Relaxed structures: NbSe2

In NbSe2, one Se atom in 16 was replaced by P, S or I. All runs used one cell of 24 atoms, in which the atoms and the lattice relaxed.

P substituting for Se in NbSe2 (P63/mmc), 1 in 16, relaxed in r2SCAN+D3(BJ) (VASP):
{"group": "P3m1", "cell": {"a": 6.983, "c": 12.455}, "sites": [["Nb", "1b", "1/3", "2/3", 0.2479], ["Nb", "1b", "1/3", "2/3", 0.7486], ["Nb", "3d", 0.3472, 0.1736, 0.7491], ["Nb", "3d", 0.3672, 0.1836, 0.2485], ["P", "1a", 0, 0, 0.1664], ["Se", "1a", 0, 0, 0.3634], ["Se", "1c", "2/3", "1/3", 0.6119], ["Se", "1c", "2/3", "1/3", 0.8858], ["Se", "3d", 0.0029, 0.5014, 0.1121], ["Se", "3d", 0.0044, 0.5022, 0.3845], ["Se", "3d", 0.1653, 0.3306, 0.8793], ["Se", "3d", 0.1653, 0.3306, 0.6185]]}

P substituting for Se in NbSe2 (P63/mmc), 1 in 16, relaxed in rev-vdW-DF2 (VASP):
{"group": "P3m1", "cell": {"a": 6.962, "c": 12.376}, "sites": [["Nb", "1b", "1/3", "2/3", 0.2478], ["Nb", "1b", "1/3", "2/3", 0.7487], ["Nb", "3d", 0.3422, 0.1711, 0.7495], ["Nb", "3d", 0.3637, 0.1818, 0.2482], ["P", "1a", 0, 0, 0.1594], ["Se", "1a", 0, 0, 0.3685], ["Se", "1c", "2/3", "1/3", 0.6112], ["Se", "1c", "2/3", "1/3", 0.8868], ["Se", "3d", 0.0028, 0.5014, 0.1096], ["Se", "3d", 0.0038, 0.5019, 0.3866], ["Se", "3d", 0.1655, 0.3311, 0.883], ["Se", "3d", 0.1656, 0.3311, 0.6156]]}

S substituting for Se in NbSe2 (P63/mmc), 1 in 16, relaxed in r2SCAN+D3(BJ) (VASP):
{"group": "P3m1", "cell": {"a": 6.918, "c": 12.47}, "sites": [["Nb", "1b", "1/3", "2/3", 0.2475], ["Nb", "1b", "1/3", "2/3", 0.752], ["Nb", "3d", 0.316, 0.158, 0.2474], ["Nb", "3d", 0.3191, 0.1595, 0.7509], ["S", "1a", 0, 0, 0.1235], ["Se", "1a", 0, 0, 0.3881], ["Se", "1c", "2/3", "1/3", 0.6226], ["Se", "1c", "2/3", "1/3", 0.8784], ["Se", "3d", 0.1675, 0.335, 0.8858], ["Se", "3d", 0.1683, 0.3366, 0.617], ["Se", "3d", 0.501, 0.002, 0.3782], ["Se", "3d", 0.5013, 0.0026, 0.1168]]}

S substituting for Se in NbSe2 (P63/mmc), 1 in 16, relaxed in rev-vdW-DF2 (VASP):
{"group": "P3m1", "cell": {"a": 6.903, "c": 12.395}, "sites": [["Nb", "1b", "1/3", "2/3", 0.2475], ["Nb", "1b", "1/3", "2/3", 0.752], ["Nb", "3d", 0.3189, 0.1594, 0.2474], ["Nb", "3d", 0.322, 0.161, 0.7508], ["S", "1a", 0, 0, 0.1222], ["Se", "1a", 0, 0, 0.3898], ["Se", "1c", "2/3", "1/3", 0.6193], ["Se", "1c", "2/3", "1/3", 0.8814], ["Se", "3d", 0.1671, 0.3342, 0.8881], ["Se", "3d", 0.1679, 0.3358, 0.6146], ["Se", "3d", 0.5009, 0.0017, 0.381], ["Se", "3d", 0.5011, 0.0022, 0.1141]]}

I substituting for Se in NbSe2 (P63/mmc), 1 in 16, relaxed in r2SCAN+D3(BJ) (VASP):
{"group": "P3m1", "cell": {"a": 6.948, "c": 12.787}, "sites": [["I", "1a", 0, 0, 0.109], ["Nb", "1b", "1/3", "2/3", 0.2573], ["Nb", "1b", "1/3", "2/3", 0.7447], ["Nb", "3d", 0.3476, 0.1738, 0.7466], ["Nb", "3d", 0.3564, 0.1782, 0.2564], ["Se", "1a", 0, 0, 0.3744], ["Se", "1c", "2/3", "1/3", 0.6127], ["Se", "1c", "2/3", "1/3", 0.8817], ["Se", "3d", 0.0029, 0.5014, 0.3878], ["Se", "3d", 0.0029, 0.5014, 0.1243], ["Se", "3d", 0.165, 0.3301, 0.6185], ["Se", "3d", 0.1667, 0.3334, 0.8733]]}

I substituting for Se in NbSe2 (P63/mmc), 1 in 16, relaxed in rev-vdW-DF2 (VASP):
{"group": "P3m1", "cell": {"a": 6.937, "c": 12.704}, "sites": [["I", "1a", 0, 0, 0.1082], ["Nb", "1b", "1/3", "2/3", 0.2569], ["Nb", "1b", "1/3", "2/3", 0.7445], ["Nb", "3d", 0.3438, 0.1719, 0.7467], ["Nb", "3d", 0.3555, 0.1778, 0.2565], ["Se", "1a", 0, 0, 0.3769], ["Se", "1c", "2/3", "1/3", 0.6114], ["Se", "1c", "2/3", "1/3", 0.883], ["Se", "3d", 0.0024, 0.5012, 0.1216], ["Se", "3d", 0.0026, 0.5013, 0.3901], ["Se", "3d", 0.1653, 0.3305, 0.6155], ["Se", "3d", 0.1671, 0.3342, 0.876]]}
